Relaxed structures: LiZnP

In LiZnP, every P atom was replaced by N or As. Each began in the structure of LiZnP, and the atoms and the lattice relaxed within its symmetry.

LiZnN (F-43m), relaxed in PBE (VASP):
{"group": "F-43m", "cell": {"a": 4.926}, "sites": [["Li", "4d", 0.25, 0.25, 0.75], ["N", "4a", 0, 0, 0], ["Zn", "4c", 0.25, 0.25, 0.25]]}

LiZnAs (F-43m), relaxed in revPBE (GPAW):
{"group": "F-43m", "cell": {"a": 6.029}, "sites": [["As", "4a", 0, 0, 0], ["Li", "4d", 0.25, 0.25, 0.75], ["Zn", "4c", 0.25, 0.25, 0.25]]}

LiZnAs (F-43m), held on the lattice of LiZnP, relaxed in PBE (VASP):
{"group": "F-43m", "cell": {"a": 5.749}, "sites": [["As", "4a", 0, 0, 0], ["Li", "4d", 0.25, 0.25, 0.75], ["Zn", "4c", 0.25, 0.25, 0.25]]}
